Relaxed structures: MgCdZn4Te6

One point defect at a time was put into MgCdZn4Te6: Cd vacancy; Te vacancy (site 1 of 6). The perfect cell has 48 atoms. Its lattice was held, and the atoms relaxed.

A neutral Cd vacancy in MgCdZn4Te6 (P3m1), 48-atom cell, relaxed in r2SCAN:
{"group": "P3m1", "cell": {"a": 8.814, "c": 21.751}, "sites": [["Cd", "3d", 0.506, 0.012, 0.0808], ["Mg", "1c", "2/3", "1/3", 0.4161], ["Mg", "3d", 0.1666, 0.3331, 0.4189], ["Te", "1a", 0, 0, 0.4671], ["Te", "1a", 0, 0, 0.9595], ["Te", "1b", "1/3", "2/3", 0.1293], ["Te", "1b", "1/3", "2/3", 0.6281], ["Te", "1c", "2/3", "1/3", 0.2855], ["Te", "1c", "2/3", "1/3", 0.7896], ["Te", "3d", 0.0012, 0.5006, 0.9504], ["Te", "3d", 0.1661, 0.3322, 0.2896], ["Te", "3d", 0.1665, 0.333, 0.7899], ["Te", "3d", 0.2976, 0.1488, 0.1256], ["Te", "3d", 0.3334, 0.1667, 0.6282], ["Te", "3d", 0.5007, 0.0014, 0.4663], ["Zn", "1a", 0, 0, 0.5894], ["Zn", "1b", "1/3", "2/3", 0.2509], ["Zn", "1b", "1/3", "2/3", 0.7511], ["Zn", "1c", "2/3", "1/3", 0.9123], ["Zn", "3d", 0.1594, 0.3188, 0.9128], ["Zn", "3d", 0.3318, 0.1659, 0.2455], ["Zn", "3d", 0.3329, 0.1665, 0.7507], ["Zn", "3d", 0.5002, 0.0003, 0.589]]}

A neutral Cd vacancy in MgCdZn4Te6 (P3m1), 48-atom cell, relaxed in PBEsol:
{"group": "P3m1", "cell": {"a": 8.743, "c": 21.591}, "sites": [["Cd", "3d", 0.507, 0.014, 0.0814], ["Mg", "1c", "2/3", "1/3", 0.4141], ["Mg", "3d", 0.1666, 0.3331, 0.4182], ["Te", "1a", 0, 0, 0.468], ["Te", "1a", 0, 0, 0.9622], ["Te", "1b", "1/3", "2/3", 0.1285], ["Te", "1b", "1/3", "2/3", 0.6288], ["Te", "1c", "2/3", "1/3", 0.2826], ["Te", "1c", "2/3", "1/3", 0.7903], ["Te", "3d", 0.0015, 0.5008, 0.951], ["Te", "3d", 0.1658, 0.3317, 0.2883], ["Te", "3d", 0.1664, 0.3328, 0.7909], ["Te", "3d", 0.29, 0.145, 0.1235], ["Te", "3d", 0.3335, 0.1667, 0.6289], ["Te", "3d", 0.5011, 0.0023, 0.4669], ["Zn", "1a", 0, 0, 0.5902], ["Zn", "1b", "1/3", "2/3", 0.2501], ["Zn", "1b", "1/3", "2/3", 0.7519], ["Zn", "1c", "2/3", "1/3", 0.913], ["Zn", "3d", 0.159, 0.3181, 0.9138], ["Zn", "3d", 0.3308, 0.1654, 0.2436], ["Zn", "3d", 0.3329, 0.1665, 0.7514], ["Zn", "3d", 0.5002, 0.0004, 0.5895]]}

A neutral Te vacancy (site 1 of 6) in MgCdZn4Te6 (P3m1), 48-atom cell, relaxed in r2SCAN:
{"group": "P3m1", "cell": {"a": 8.814, "c": 21.751}, "sites": [["Cd", "1c", "2/3", "1/3", 0.0837], ["Cd", "3d", 0.1235, 0.2469, 0.0836], ["Mg", "1b", "1/3", "2/3", 0.4181], ["Mg", "3d", 0.3353, 0.1677, 0.4174], ["Te", "1a", 0, 0, 0.6272], ["Te", "1b", "1/3", "2/3", 0.2889], ["Te", "1b", "1/3", "2/3", 0.7934], ["Te", "1c", "2/3", "1/3", 0.4667], ["Te", "1c", "2/3", "1/3", 0.9506], ["Te", "3d", 0.0014, 0.5007, 0.6279], ["Te", "3d", 0.0158, 0.5079, 0.1225], ["Te", "3d", 0.1638, 0.3276, 0.9527], ["Te", "3d", 0.1662, 0.3323, 0.4652], ["Te", "3d", 0.3333, 0.1666, 0.7886], ["Te", "3d", 0.3393, 0.1696, 0.2863], ["Zn", "1a", 0, 0, 0.2734], ["Zn", "1a", 0, 0, 0.7501], ["Zn", "1b", "1/3", "2/3", 0.9185], ["Zn", "1c", "2/3", "1/3", 0.5902], ["Zn", "3d", 0.0023, 0.5011, 0.751], ["Zn", "3d", 0.0088, 0.5044, 0.2421], ["Zn", "3d", 0.1665, 0.333, 0.5883], ["Zn", "3d", 0.3337, 0.1669, 0.911]]}

A neutral Te vacancy (site 1 of 6) in MgCdZn4Te6 (P3m1), 48-atom cell, relaxed in PBEsol:
{"group": "P3m1", "cell": {"a": 8.743, "c": 21.591}, "sites": [["Cd", "1c", "2/3", "1/3", 0.084], ["Cd", "3d", 0.1229, 0.2457, 0.0835], ["Mg", "1b", "1/3", "2/3", 0.4177], ["Mg", "3d", 0.3355, 0.1678, 0.4165], ["Te", "1a", 0, 0, 0.6278], ["Te", "1b", "1/3", "2/3", 0.2879], ["Te", "1b", "1/3", "2/3", 0.7944], ["Te", "1c", "2/3", "1/3", 0.4676], ["Te", "1c", "2/3", "1/3", 0.9512], ["Te", "3d", 0.0016, 0.5008, 0.6286], ["Te", "3d", 0.0174, 0.5087, 0.1212], ["Te", "3d", 0.1635, 0.327, 0.9531], ["Te", "3d", 0.166, 0.332, 0.466], ["Te", "3d", 0.3333, 0.1666, 0.7891], ["Te", "3d", 0.3404, 0.1702, 0.2849], ["Zn", "1a", 0, 0, 0.2716], ["Zn", "1a", 0, 0, 0.7505], ["Zn", "1b", "1/3", "2/3", 0.9196], ["Zn", "1c", "2/3", "1/3", 0.591], ["Zn", "3d", 0.0026, 0.5013, 0.7516], ["Zn", "3d", 0.0087, 0.5044, 0.2411], ["Zn", "3d", 0.1664, 0.3329, 0.5889], ["Zn", "3d", 0.3342, 0.1671, 0.9114]]}
